Relaxed structures: ZnMn2Se4

Biaxial strain was applied to ZnMn2Se4 in the (001) plane. Positive strain is tensile. Indices refer to the conventional cell of the ordered crystal (Fd-3m). The atoms and the rest of the lattice relaxed, so that the only stress is the imposed one.

ZnMn2Se4 (Fd-3m), -1.2% biaxial strain in the (001) plane, spin-polarized, relaxed in PBE (VASP):
{"group": "I4_1/amd", "origin": 2, "cell": {"a": 7.465, "c": 10.883}, "sites": [["Mn", "8c", 0, 0, 0], ["Se", "16h", 0, 0.0157, 0.7613], ["Zn", "4b", 0, 0.25, 0.375]]}

ZnMn2Se4 (Fd-3m), +1.2% biaxial strain in the (001) plane, spin-polarized, relaxed in PBE (VASP):
{"group": "I4_1/amd", "origin": 2, "cell": {"a": 7.647, "c": 10.498}, "sites": [["Mn", "8c", 0, 0, 0], ["Se", "16h", 0, 0.0207, 0.7567], ["Zn", "4b", 0, 0.25, 0.375]]}

ZnMn2Se4 (Fd-3m), +2.4% biaxial strain in the (001) plane, spin-polarized, relaxed in PBE (VASP):
{"group": "I4_1/amd", "origin": 2, "cell": {"a": 7.737, "c": 10.322}, "sites": [["Mn", "8c", 0, 0, 0], ["Se", "16h", 0, 0.0232, 0.7541], ["Zn", "4b", 0, 0.25, 0.375]]}

ZnMn2Se4 (Fd-3m), +2.4% biaxial strain in the (001) plane, other dimensions held, spin-polarized, relaxed in PBE (VASP):
{"group": "I4_1/amd", "origin": 2, "cell": {"a": 7.737, "c": 10.686}, "sites": [["Mn", "8c", 0, 0, 0], ["Se", "16h", 0, 0.0209, 0.758], ["Zn", "4b", 0, 0.25, 0.375]]}
